Relaxed structures: ZrSiC2

In ZrSiC2, every Zr atom was replaced by Ti or Nb. Each began in the structure of ZrSiC2, and the atoms and the lattice relaxed within its symmetry.

ZrSiC2 (P63mc), relaxed in WC (ABINIT):
{"group": "P6_3mc", "cell": {"a": 3.285, "c": 11.233}, "sites": [["C", "2a", 0, 0, 0.0179], ["C", "2b", "1/3", "2/3", 0.2361], ["Si", "2a", 0, 0, 0.1867], ["Zr", "2b", "1/3", "2/3", 0.4353]]}

ZrSiC2 (P63mc), relaxed in TPSS (VASP):
{"group": "P6_3mc", "cell": {"a": 3.304, "c": 11.301}, "sites": [["C", "2a", 0, 0, 0.0183], ["C", "2b", "1/3", "2/3", 0.2358], ["Si", "2a", 0, 0, 0.1863], ["Zr", "2b", "1/3", "2/3", 0.4356]]}

ZrSiC2 (P63mc), relaxed in LDA (SIESTA):
{"group": "P6_3mc", "cell": {"a": 3.271, "c": 11.183}, "sites": [["C", "2a", 0, 0, 0.0176], ["C", "2b", "1/3", "2/3", 0.2365], ["Si", "2a", 0, 0, 0.1869], ["Zr", "2b", "1/3", "2/3", 0.435]]}

TiSiC2 (P63mc), relaxed in TPSS (VASP):
{"group": "P6_3mc", "cell": {"a": 3.186, "c": 10.73}, "sites": [["C", "2a", 0, 0, 0.0108], ["C", "2b", "1/3", "2/3", 0.2412], ["Si", "2a", 0, 0, 0.1882], ["Ti", "2b", "1/3", "2/3", 0.4358]]}

NbSiC2 (P63mc), relaxed in WC (ABINIT):
{"group": "P6_3mc", "cell": {"a": 3.183, "c": 11.08}, "sites": [["C", "2a", 0, 0, 0.0147], ["C", "2b", "1/3", "2/3", 0.2385], ["Nb", "2b", "1/3", "2/3", 0.4337], ["Si", "2a", 0, 0, 0.1892]]}

NbSiC2 (P63mc), relaxed in TPSS (VASP):
{"group": "P6_3mc", "cell": {"a": 3.199, "c": 11.217}, "sites": [["C", "2a", 0, 0, 0.0166], ["C", "2b", "1/3", "2/3", 0.2369], ["Nb", "2b", "1/3", "2/3", 0.4332], ["Si", "2a", 0, 0, 0.1893]]}

NbSiC2 (P63mc), relaxed in LDA (SIESTA):
{"group": "P6_3mc", "cell": {"a": 3.172, "c": 11.043}, "sites": [["C", "2a", 0, 0, 0.0146], ["C", "2b", "1/3", "2/3", 0.239], ["Nb", "2b", "1/3", "2/3", 0.4333], ["Si", "2a", 0, 0, 0.1891]]}

TiSiC2 (P63mc), held on the lattice of ZrSiC2, relaxed in PBEsol (GPAW):
{"group": "P6_3mc", "cell": {"a": 3.286, "c": 11.218}, "sites": [["C", "2a", 0, 0, 0.009], ["C", "2b", "1/3", "2/3", 0.2423], ["Si", "2a", 0, 0, 0.1875], ["Ti", "2b", "1/3", "2/3", 0.4371]]}

TiSiC2 (P63mc), held on the lattice of ZrSiC2, relaxed in TPSS (VASP):
{"group": "P6_3mc", "cell": {"a": 3.304, "c": 11.302}, "sites": [["C", "2a", 0, 0, 0.0101], ["C", "2b", "1/3", "2/3", 0.2414], ["Si", "2a", 0, 0, 0.1872], ["Ti", "2b", "1/3", "2/3", 0.4373]]}

TiSiC2 (P63mc), held on the lattice of ZrSiC2, relaxed in LDA (SIESTA):
{"group": "P6_3mc", "cell": {"a": 3.271, "c": 11.183}, "sites": [["C", "2a", 0, 0, 0.0087], ["C", "2b", "1/3", "2/3", 0.2426], ["Si", "2a", 0, 0, 0.1877], ["Ti", "2b", "1/3", "2/3", 0.4369]]}
